Relaxed structures: SrPd2As2

Films of SrPd2As2 with (100) faces were cut to different thicknesses. Each has the bulk's composition, and bare surfaces. Indices refer to the conventional cell of the ordered crystal (I4/mmm). The in-plane lattice was held at the bulk's, and all atoms relaxed.

SrPd2As2 (I4/mmm), relaxed in optB88-vdW (CP2K):
{"group": "I4/mmm", "cell": {"a": 4.465, "c": 10.431}, "sites": [["As", "4e", 0, 0, 0.3755], ["Pd", "4d", 0, 0.5, 0.25], ["Sr", "2a", 0, 0, 0]]}

The (100) surface of SrPd2As2 (I4/mmm), 4.4 Å film, relaxed in r2SCAN (VASP):
10
Lattice="10.3183 0 0 0 4.3955 0 0 0 15.1797" pbc="T T F"
As 1.345 2.198 6.358
As 8.973 2.198 6.358
Sr 5.159 2.198 6.589
Pd 2.373 0 6.778
Pd 7.946 0 6.778
Pd 2.787 2.198 8.401
Pd 7.532 2.198 8.401
Sr 0 0 8.59
As 3.814 0 8.821
As 6.504 0 8.821

The (100) surface of SrPd2As2 (I4/mmm), 4.4 Å film, relaxed in optB88-vdW (CP2K):
10
Lattice="10.4343 0 0 0 4.4636 0 0 0 15.1797" pbc="T T F"
As 1.494 2.232 6.215
As 8.941 2.232 6.215
Sr 5.217 2.232 6.733
Pd 2.507 0 6.751
Pd 7.927 0 6.751
Sr 0 0 8.446
Pd 2.71 2.232 8.428
Pd 7.724 2.232 8.428
As 3.724 0 8.964
As 6.711 0 8.964

The (100) surface of SrPd2As2 (I4/mmm), 6.5 Å film, relaxed in r2SCAN (VASP):
15
Lattice="10.3183 0 0 0 4.3955 0 0 0 17.3594" pbc="T T F"
As 1.258 2.198 6.332
As 9.06 2.198 6.332
Sr 5.159 2.198 6.61
Pd 2.338 0 6.719
Pd 7.98 0 6.719
Sr 0 0 8.68
As 3.813 0 8.68
As 6.506 0 8.68
Pd 2.551 2.198 8.68
Pd 7.767 2.198 8.68
Pd 2.338 0 10.64
Pd 7.98 0 10.64
Sr 5.159 2.198 10.749
As 1.258 2.198 11.027
As 9.06 2.198 11.027

The (100) surface of SrPd2As2 (I4/mmm), 6.5 Å film, relaxed in optB88-vdW (CP2K):
15
Lattice="10.4343 0 0 0 4.4636 0 0 0 17.3594" pbc="T T F"
As 1.29 2.232 6.27
As 9.145 2.232 6.27
Sr 5.217 2.232 6.598
Pd 2.386 0 6.677
Pd 8.048 0 6.677
Sr 0 0 8.68
As 3.851 0 8.68
As 6.583 0 8.68
Pd 2.55 2.232 8.68
Pd 7.885 2.232 8.68
Pd 2.386 0 10.682
Pd 8.048 0 10.682
Sr 5.217 2.232 10.762
As 1.29 2.232 11.09
As 9.145 2.232 11.09

The (100) surface of SrPd2As2 (I4/mmm), 8.7 Å film, relaxed in r2SCAN (VASP):
20
Lattice="10.3183 0 0 0 4.3955 0 0 0 19.5391" pbc="T T F"
As 1.282 2.198 6.265
As 9.036 2.198 6.265
Sr 5.159 2.198 6.583
Pd 2.314 0 6.706
Pd 8.004 0 6.706
Pd 2.626 2.198 8.439
Pd 7.693 2.198 8.439
Sr 0 0 8.719
As 3.811 0 8.72
As 6.507 0 8.72
As 1.348 2.198 10.819
Sr 5.159 2.198 10.82
As 8.97 2.198 10.819
Pd 2.533 0 11.1
Pd 7.785 0 11.1
Pd 2.845 2.198 12.833
Pd 7.474 2.198 12.833
Sr 0 0 12.956
As 3.877 0 13.274
As 6.441 0 13.274

The (100) surface of SrPd2As2 (I4/mmm), 8.7 Å film, relaxed in optB88-vdW (CP2K):
20
Lattice="10.4343 0 0 0 4.4636 0 0 0 19.5391" pbc="T T F"
As 1.316 2.232 6.17
As 9.118 2.232 6.17
Sr 5.217 2.232 6.58
Pd 2.369 0 6.653
Pd 8.066 0 6.653
Pd 2.638 2.232 8.405
Pd 7.796 2.232 8.405
Sr 0 0 8.667
As 3.844 0 8.739
As 6.59 0 8.739
As 1.373 2.232 10.801
As 9.062 2.232 10.801
Sr 5.217 2.232 10.872
Pd 2.579 0 11.134
Pd 7.856 0 11.134
Pd 2.848 2.232 12.886
Pd 7.586 2.232 12.886
Sr 0 0 12.959
As 3.901 0 13.369
As 6.533 0 13.369
